Relaxed structures: Ta4WC5

Films of Ta4WC5 with (100) faces were cut to different thicknesses. Each has the bulk's composition, and bare surfaces. Indices refer to the conventional cell of the ordered crystal (I4/m). On the cubic axes of the simpler crystal in which Ta and W aren't told apart, (100) is of the type {310}. The in-plane lattice was held at the bulk's, and all atoms relaxed.

The (100) surface of Ta4WC5 (I4/m), 3.5 Å film, relaxed in PBE (Quantum ESPRESSO):
10
Lattice="4.4526 0 0 0 7.0457 0 0 0 15.8223" pbc="T T F"
C 0 6.559 6.432
Ta 2.226 6.611 6.614
C 2.226 1.526 7.226
Ta 0 1.474 7.524
C 0 3.523 7.911
W 2.226 3.523 7.911
Ta 0 5.572 8.298
C 2.226 5.52 8.596
Ta 2.226 0.435 9.208
C 0 0.487 9.391

The (100) surface of Ta4WC5 (I4/m), 7.1 Å film, relaxed in PBE (Quantum ESPRESSO):
20
Lattice="4.4526 0 0 0 7.0457 0 0 0 19.3486" pbc="T T F"
C 0 6.426 6.468
Ta 2.226 6.511 6.676
C 2.226 1.462 7.119
Ta 0 1.4 7.379
C 0 3.506 7.814
W 2.226 3.357 8.088
Ta 0 5.481 8.534
C 2.226 5.621 8.574
C 0 0.692 9.309
Ta 2.226 0.698 9.315
Ta 0 2.825 10.033
C 2.226 2.831 10.04
C 0 4.948 10.775
Ta 2.226 5.088 10.815
W 0 0.166 11.261
C 2.226 0.017 11.535
Ta 2.226 2.123 11.969
C 0 2.061 12.23
Ta 0 4.058 12.673
C 2.226 4.142 12.881

The (100) surface of Ta4WC5 (I4/m), 10.6 Å film, relaxed in PBE (Quantum ESPRESSO):
30
Lattice="4.4526 0 0 0 7.0457 0 0 0 22.8749" pbc="T T F"
C 0 6.439 6.438
Ta 2.226 6.518 6.667
C 2.226 1.446 7.139
Ta 0 1.384 7.381
C 0 3.472 7.841
W 2.226 3.346 8.072
Ta 0 5.476 8.455
C 2.226 5.612 8.552
C 0 0.683 9.341
Ta 2.226 0.714 9.367
Ta 0 2.825 10.092
C 2.226 2.802 10.069
Ta 2.226 4.94 10.667
C 0 4.962 10.668
W 0 0 11.437
C 2.226 0 11.437
C 0 2.083 12.206
Ta 2.226 2.105 12.208
Ta 0 4.221 12.783
C 2.226 4.244 12.806
Ta 2.226 6.331 13.508
C 0 6.363 13.534
C 2.226 1.433 14.322
Ta 0 1.57 14.42
W 2.226 3.7 14.803
C 0 3.574 15.034
Ta 0 5.662 15.494
C 2.226 5.6 15.735
Ta 2.226 0.528 16.208
C 0 0.607 16.437

The (100) surface of Ta4WC5 (I4/m), 14.1 Å film, relaxed in PBE (Quantum ESPRESSO):
40
Lattice="4.4526 0 0 0 7.0457 0 0 0 26.4012" pbc="T T F"
C 0 6.431 6.448
Ta 2.226 6.513 6.674
C 2.226 1.442 7.149
Ta 0 1.381 7.389
C 0 3.465 7.847
W 2.226 3.345 8.091
Ta 0 5.46 8.464
C 2.226 5.6 8.539
C 0 0.677 9.318
Ta 2.226 0.684 9.402
C 2.226 2.802 10.049
Ta 0 2.795 10.12
C 0 4.932 10.684
Ta 2.226 4.949 10.665
W 0 7.009 11.38
C 2.226 7.022 11.468
C 0 2.089 12.181
Ta 2.226 2.137 12.157
C 2.226 4.231 12.843
Ta 0 4.259 12.84
C 0 6.338 13.559
Ta 2.226 6.31 13.561
Ta 0 1.385 14.244
C 2.226 1.434 14.22
C 0 3.546 14.933
W 2.226 3.559 15.021
Ta 0 5.62 15.736
C 2.226 5.636 15.718
Ta 2.226 0.728 16.281
C 0 0.721 16.352
Ta 0 2.839 16.999
C 2.226 2.846 17.083
C 0 4.968 17.863
Ta 2.226 5.108 17.937
W 0 0.178 18.31
C 2.226 0.058 18.554
Ta 2.226 2.142 19.012
C 0 2.081 19.252
Ta 0 4.055 19.727
C 2.226 4.138 19.953
